Relaxed structures: LuTaO4

In LuTaO4, one Ta atom in 4 was replaced by Ca or Mn. All runs used one cell of 24 atoms, in which the atoms and the lattice relaxed.

Ca substituting for Ta in LuTaO4 (C2/c), 1 in 4, spin-polarized, relaxed in r2SCAN:
24
Lattice="-0.0605 -5.428 -3.7541 -0.0605 5.428 -3.7541 7.1875 0 -0.1682" pbc="T T T"
O 4.525 -0.375 -6.907
Ca 2.589 1.209 -6.633
O 0.654 -0.375 -6.359
O 5.765 3.212 -5.172
O 2.429 -2.535 -4.987
Lu 4.515 -1.336 -4.794
Ta 1.115 -1.213 -4.744
O 2.715 0.028 -4.661
O 5.866 0.492 -4.726
O 6.662 -2.216 -4.507
O 2.811 2.893 -4.525
O 4.415 -2.867 -3.176
O 0.506 2.337 -3.169
O 0.749 -0.284 -3.06
Lu 6.244 -4.05 -2.963
Ta 6.244 1.169 -2.963
Lu 2.65 1.327 -2.879
O 4.551 -0.284 -2.697
O 0.885 -2.867 -2.581
O 4.793 2.337 -2.588
O 6.621 0.492 -1.2
O 2.585 0.028 -1.096
Lu 0.785 -1.336 -0.963
Ta 4.185 -1.213 -1.013

Ca substituting for Ta in LuTaO4 (C2/c), 1 in 4, spin-polarized, relaxed in PBEsol:
24
Lattice="-0.0424 -5.3645 -3.6723 -0.0424 5.3645 -3.6723 7.2326 0 -0.2" pbc="T T T"
O 4.615 -0.373 -6.825
Ca 2.638 1.225 -6.502
O 0.661 -0.373 -6.178
O 5.918 3.146 -4.966
O 2.534 -2.565 -4.842
Lu 4.543 -1.329 -4.702
O 6.633 -2.219 -4.565
Ta 1.141 -1.291 -4.586
O 2.763 -0.032 -4.601
O 5.907 0.478 -4.635
O 2.784 2.8 -4.489
O 0.8 -0.197 -3.026
O 0.569 2.37 -3.049
Lu 6.297 -4.019 -2.929
O 4.495 -2.746 -2.941
Ta 6.297 1.243 -2.929
Lu 2.68 1.267 -2.829
O 0.866 -2.746 -2.717
O 4.561 -0.197 -2.632
O 4.792 2.37 -2.609
O 6.687 0.478 -1.223
Ta 4.22 -1.291 -1.073
O 2.598 -0.032 -1.058
Lu 0.817 -1.329 -0.956

Mn substituting for Ta in LuTaO4 (C2/c), 1 in 4, spin-polarized, relaxed in r2SCAN:
24
Lattice="-0.1545 -5.4289 -3.7266 -0.1545 5.4289 -3.7266 6.9354 0 0.0127" pbc="T T T"
O 4.331 -0.416 -6.631
Mn 2.33 1.198 -6.517
Lu 5.798 1.355 -6.511
O 0.329 -0.416 -6.403
O 2.1 -2.244 -5.04
O 5.584 3.116 -5.02
O 2.468 0.414 -4.946
Lu 4.125 -1.404 -4.663
Ta 0.648 -1.146 -4.683
Lu 0.69 4.025 -4.644
O 5.766 0.328 -4.479
O 6.166 -2.313 -4.274
O 2.716 3.185 -4.268
O 0.447 2.3 -3.134
O 3.807 -3.203 -3.041
O 0.937 -0.333 -2.94
Ta 5.953 1.173 -2.784
Lu 2.485 1.45 -2.79
O 4.032 -0.333 -2.64
O 1.162 -3.203 -2.54
O 4.522 2.3 -2.446
O 6.139 0.328 -1.089
Ta 4.321 -1.146 -0.897
O 2.502 0.414 -0.635

Mn substituting for Ta in LuTaO4 (C2/c), 1 in 4, spin-polarized, relaxed in PBEsol:
24
Lattice="-0.1619 -5.3956 -3.742 -0.1619 5.3956 -3.742 6.8521 0 0.0298" pbc="T T T"
O 4.212 -0.385 -6.623
O 0.361 -0.385 -6.451
Mn 2.286 1.127 -6.537
O 2.059 -2.246 -5.057
O 5.5 3.103 -5.037
O 2.398 0.396 -4.918
Lu 4.063 -1.405 -4.667
Ta 0.637 -1.105 -4.705
Lu 0.671 3.991 -4.666
O 5.705 0.325 -4.51
O 6.086 -2.292 -4.266
O 2.676 3.149 -4.275
O 0.424 2.297 -3.151
O 3.737 -3.192 -3.042
O 0.888 -0.323 -2.929
Lu 5.874 -4.029 -2.78
Ta 5.874 1.131 -2.78
Lu 2.448 1.446 -2.795
O 4.008 -0.323 -2.662
O 1.159 -3.192 -2.549
O 4.472 2.297 -2.44
O 6.043 0.325 -1.051
Ta 4.259 -1.105 -0.886
O 2.498 0.396 -0.673
